Relaxed structures: Ta2W3Ge5Si5

One point defect at a time was put into Ta2W3Ge5Si5: Si vacancy (next to 1 Ge, 4 Si, 4 Ta and 1 W); Si vacancy (next to 3 Ge, 2 Si, 1 Ta and 4 W). The perfect cell has 45 atoms. Its lattice was held, and the atoms relaxed.

A neutral Si vacancy (next to 1 Ge, 4 Si, 4 Ta and 1 W) in Ta2W3Ge5Si5 (Cm), 45-atom cell, relaxed in PBEsol:
44
Lattice="4.049 -6.9667 0.0009 4.049 6.9667 0.0009 -4.0464 0 11.5767" pbc="T T T"
Ta 4.064 -2.347 0.017
Si 5.289 0 0.048
Ta 8.042 0 0.028
Ta 4.064 2.347 0.017
Si 2.704 -4.643 0.078
Si 1.321 -2.295 0.057
Si 1.321 2.295 0.057
Si 2.704 4.643 0.078
W 4.039 -4.619 2.344
Ge 2.698 -2.267 2.293
Si 5.394 -2.323 2.342
Si 1.363 0 2.256
Ge 6.745 0 2.331
Ge 2.698 2.267 2.293
Si 5.394 2.323 2.342
W 4.039 4.619 2.344
W 4.094 0 2.412
Si 2.728 -4.642 4.591
Si 1.319 -2.317 4.61
W 4.068 -2.332 4.605
W 0.026 0 4.6
Si 2.72 0 4.586
Si 5.365 0 4.603
Si 1.319 2.317 4.61
W 4.068 2.332 4.605
Si 2.728 4.642 4.591
Ge 1.346 -4.65 6.907
W 0.004 -2.333 6.887
Ge 2.718 -2.324 6.903
Ge -1.333 0 6.897
Ge 1.347 0 6.898
W 4.056 0 6.88
W 0.004 2.333 6.887
Ge 2.718 2.324 6.903
Ge 1.346 4.65 6.907
Ta 0.035 0 9.232
Ta -0.004 -4.647 9.306
Ge -1.333 -2.272 9.311
Ge 1.354 -2.334 9.261
Ge -2.691 0 9.297
Ge 2.706 0 9.269
Ge -1.333 2.272 9.311
Ge 1.354 2.334 9.261
Ta -0.004 4.647 9.306

A neutral Si vacancy (next to 3 Ge, 2 Si, 1 Ta and 4 W) in Ta2W3Ge5Si5 (Cm), 45-atom cell, relaxed in PBEsol:
44
Lattice="4.049 -6.9667 0.0009 4.049 6.9667 0.0009 -4.0464 0 11.5767" pbc="T T T"
Ta 4.064 -2.321 0.024
Ta 4.064 2.321 0.024
Si 2.711 -4.631 0.082
Si 1.305 -2.281 0.091
Si 2.702 0 0.137
Si 5.402 0 0.055
Si 1.305 2.281 0.091
Si 2.711 4.631 0.082
W 4.001 -4.531 2.326
Si 5.406 -2.32 2.348
Ge 2.637 -2.182 2.344
W 4.172 0 2.33
Ge 6.906 0 2.348
Ge 2.637 2.182 2.344
Si 5.406 2.32 2.348
W 4.001 4.531 2.326
Si 2.693 0 4.459
Si 2.719 -4.634 4.582
Si 1.298 -2.278 4.575
W 4.07 -2.332 4.608
Si 5.38 0 4.606
Si 1.298 2.278 4.575
W 4.07 2.332 4.608
Si 2.719 4.634 4.582
W -0.014 0 4.655
Ge 1.344 -4.645 6.899
W 0.004 -2.325 6.898
Ge 2.714 -2.321 6.881
Ge -1.325 0 6.885
Ge 1.356 0 6.897
W 4.053 0 6.89
W 0.004 2.325 6.898
Ge 2.714 2.321 6.881
Ge 1.344 4.645 6.899
Ta 0.001 -4.639 9.306
Ge -1.342 -2.318 9.271
Ge 1.35 -2.323 9.26
Ge -2.703 0 9.254
Ta 0.001 0 9.315
Ge 2.709 0 9.265
Ge -1.342 2.318 9.271
Ge 1.35 2.323 9.26
Ta 0.001 4.639 9.306
Ta 4.047 0 11.57
